Relaxed structures: MnZnSe2

One point defect at a time was put into MnZnSe2: Zn vacancy; Se vacancy (next to 3 Mn and 1 Zn). The perfect cell has 28 atoms. Its lattice was held, and the atoms relaxed.

MnZnSe2 (R3m), spin-polarized, not the ground state, relaxed in PBEsol (GPAW):
{"group": "R3m", "cell": {"a": 4.045, "c": 19.862}, "sites": [["Mn", "3a", 0, 0, 0.0011], ["Se", "3a", 0, 0, 0.1267], ["Se", "3a", 0, 0, 0.6225], ["Zn", "3a", 0, 0, 0.4997]]}

A neutral Zn vacancy in MnZnSe2 (R3m), 28-atom cell, spin-polarized, not the ground state, relaxed in PBEsol (GPAW):
{"group": "R3", "cell": {"a": 10.702, "c": 19.862}, "sites": [["Mn", "3a", 0, 0, 0.7134], ["Mn", "9b", 0.0482, 0.8083, 0.3763], ["Mn", "9b", 0.146, 0.4342, 0.713], ["Se", "3a", 0, 0, 0.0919], ["Se", "3a", 0, 0, 0.5879], ["Se", "9b", 0.0457, 0.8161, 0.2537], ["Se", "9b", 0.0491, 0.8095, 0.7579], ["Se", "9b", 0.1403, 0.4288, 0.5876], ["Se", "9b", 0.1434, 0.429, 0.0905], ["Zn", "9b", 0.0448, 0.8008, 0.8846], ["Zn", "9b", 0.1463, 0.4232, 0.2172]]}

A neutral Se vacancy (next to 3 Mn and 1 Zn) in MnZnSe2 (R3m), 28-atom cell, spin-polarized, not the ground state, relaxed in PBEsol (GPAW):
{"group": "R3", "cell": {"a": 10.702, "c": 19.862}, "sites": [["Mn", "3a", 0, 0, 0.7151], ["Mn", "9b", 0.0512, 0.8149, 0.3768], ["Mn", "9b", 0.1713, 0.4639, 0.7232], ["Se", "3a", 0, 0, 0.5884], ["Se", "9b", 0.045, 0.8199, 0.2493], ["Se", "9b", 0.0533, 0.8069, 0.7578], ["Se", "9b", 0.1391, 0.4193, 0.0919], ["Se", "9b", 0.1458, 0.4328, 0.5945], ["Zn", "3a", 0, 0, 0.1741], ["Zn", "9b", 0.0461, 0.8066, 0.8828], ["Zn", "9b", 0.1409, 0.4249, 0.2172]]}
